Relaxed structures: Li2GaAlO4

In Li2GaAlO4, every Al atom was replaced by Sc or V. Each began in the structure of Li2GaAlO4, and the atoms and the lattice relaxed within its symmetry.

Li2GaAlO4 (I-4), relaxed in LDA+U (VASP):
{"group": "I-4", "cell": {"a": 4.36, "c": 8.457}, "sites": [["Al", "2c", 0, 0.5, 0.25], ["Ga", "2b", 0, 0, 0.5], ["Li", "2a", 0, 0, 0], ["Li", "2d", 0, 0.5, 0.75], ["O", "8g", 0.2226, 0.2578, 0.3715]]}

Li2GaAlO4 (I-4), relaxed in HSEsol (our DFT code):
{"group": "I-4", "cell": {"a": 4.395, "c": 8.437}, "sites": [["Al", "2c", 0, 0.5, 0.25], ["Ga", "2b", 0, 0, 0.5], ["Li", "2a", 0, 0, 0], ["Li", "2d", 0, 0.5, 0.75], ["O", "8g", 0.2173, 0.2578, 0.3716]]}

Li2GaScO4 (I-4), relaxed in PBEsol (our DFT code):
{"group": "I-4", "cell": {"a": 4.504, "c": 9.07}, "sites": [["Ga", "2b", 0, 0, 0.5], ["Li", "2a", 0, 0, 0], ["Li", "2d", 0, 0.5, 0.75], ["O", "8g", 0.2352, 0.2366, 0.3789], ["Sc", "2c", 0, 0.5, 0.25]]}

Li2GaScO4 (I-4), relaxed in r2SCAN (our DFT code):
{"group": "I-4", "cell": {"a": 4.502, "c": 9.091}, "sites": [["Ga", "2b", 0, 0, 0.5], ["Li", "2a", 0, 0, 0], ["Li", "2d", 0, 0.5, 0.75], ["O", "8g", 0.2351, 0.2355, 0.3794], ["Sc", "2c", 0, 0.5, 0.25]]}

Li2GaScO4 (I-4), relaxed in LDA+U (VASP):
{"group": "I-4", "cell": {"a": 4.426, "c": 9.026}, "sites": [["Ga", "2b", 0, 0, 0.5], ["Li", "2a", 0, 0, 0], ["Li", "2d", 0, 0.5, 0.75], ["O", "8g", 0.2361, 0.7601, 0.6208], ["Sc", "2c", 0, 0.5, 0.25]]}

Li2GaScO4 (I-4), relaxed in HSEsol (our DFT code):
{"group": "I-4", "cell": {"a": 4.468, "c": 9.044}, "sites": [["Ga", "2b", 0, 0, 0.5], ["Li", "2a", 0, 0, 0], ["Li", "2d", 0, 0.5, 0.75], ["O", "8g", 0.2343, 0.2357, 0.3794], ["Sc", "2c", 0, 0.5, 0.25]]}

Li2GaVO4 (I-4), spin-polarized, relaxed in PBEsol (our DFT code):
{"group": "I-4", "cell": {"a": 4.42, "c": 9.013}, "sites": [["Ga", "2b", 0, 0, 0.5], ["Li", "2a", 0, 0, 0], ["Li", "2d", 0, 0.5, 0.75], ["O", "8g", 0.2288, 0.2504, 0.3766], ["V", "2c", 0, 0.5, 0.25]]}

Li2GaVO4 (I-4), spin-polarized, relaxed in r2SCAN (our DFT code):
{"group": "I-4", "cell": {"a": 4.448, "c": 8.915}, "sites": [["Ga", "2b", 0, 0, 0.5], ["Li", "2a", 0, 0, 0], ["Li", "2d", 0, 0.5, 0.75], ["O", "8g", 0.23, 0.2457, 0.3769], ["V", "2c", 0, 0.5, 0.25]]}

Li2GaVO4 (I-4), spin-polarized, relaxed in LDA+U (VASP):
{"group": "I-4", "cell": {"a": 4.387, "c": 8.892}, "sites": [["Ga", "2b", 0, 0, 0.5], ["Li", "2a", 0, 0, 0], ["Li", "2d", 0, 0.5, 0.75], ["O", "8g", 0.2362, 0.2439, 0.3773], ["V", "2c", 0, 0.5, 0.25]]}

Li2GaVO4 (I-4), spin-polarized, relaxed in HSEsol (our DFT code):
{"group": "I-4", "cell": {"a": 4.423, "c": 8.84}, "sites": [["Ga", "2b", 0, 0, 0.5], ["Li", "2a", 0, 0, 0], ["Li", "2d", 0, 0.5, 0.75], ["O", "8g", 0.2289, 0.2456, 0.3767], ["V", "2c", 0, 0.5, 0.25]]}

Li2GaScO4 (I-4), held on the lattice of Li2GaAlO4, relaxed in HSE06 (our DFT code):
{"group": "I-4", "cell": {"a": 4.431, "c": 8.489}, "sites": [["Ga", "2b", 0, 0, 0.5], ["Li", "2a", 0, 0, 0], ["Li", "2d", 0, 0.5, 0.75], ["O", "8g", 0.2358, 0.7523, 0.6204], ["Sc", "2c", 0, 0.5, 0.25]]}

Li2GaScO4 (I-4), held on the lattice of Li2GaAlO4, relaxed in PBEsol (our DFT code):
{"group": "I-4", "cell": {"a": 4.435, "c": 8.484}, "sites": [["Ga", "2b", 0, 0, 0.5], ["Li", "2a", 0, 0, 0], ["Li", "2d", 0, 0.5, 0.75], ["O", "8g", 0.2365, 0.7511, 0.6206], ["Sc", "2c", 0, 0.5, 0.25]]}

Li2GaScO4 (I-4), held on the lattice of Li2GaAlO4, relaxed in r2SCAN (our DFT code):
{"group": "I-4", "cell": {"a": 4.424, "c": 8.485}, "sites": [["Ga", "2b", 0, 0, 0.5], ["Li", "2a", 0, 0, 0], ["Li", "2d", 0, 0.5, 0.75], ["O", "8g", 0.2354, 0.7504, 0.6201], ["Sc", "2c", 0, 0.5, 0.25]]}

Li2GaScO4 (I-4), held on the lattice of Li2GaAlO4, relaxed in LDA+U (VASP):
{"group": "I-4", "cell": {"a": 4.36, "c": 8.457}, "sites": [["Ga", "2b", 0, 0, 0.5], ["Li", "2a", 0, 0, 0], ["Li", "2d", 0, 0.5, 0.75], ["O", "8g", 0.236, 0.7467, 0.6203], ["Sc", "2c", 0, 0.5, 0.25]]}

Li2GaScO4 (I-4), held on the lattice of Li2GaAlO4, relaxed in HSEsol (our DFT code):
{"group": "I-4", "cell": {"a": 4.395, "c": 8.437}, "sites": [["Ga", "2b", 0, 0, 0.5], ["Li", "2a", 0, 0, 0], ["Li", "2d", 0, 0.5, 0.75], ["O", "8g", 0.2355, 0.7511, 0.6202], ["Sc", "2c", 0, 0.5, 0.25]]}
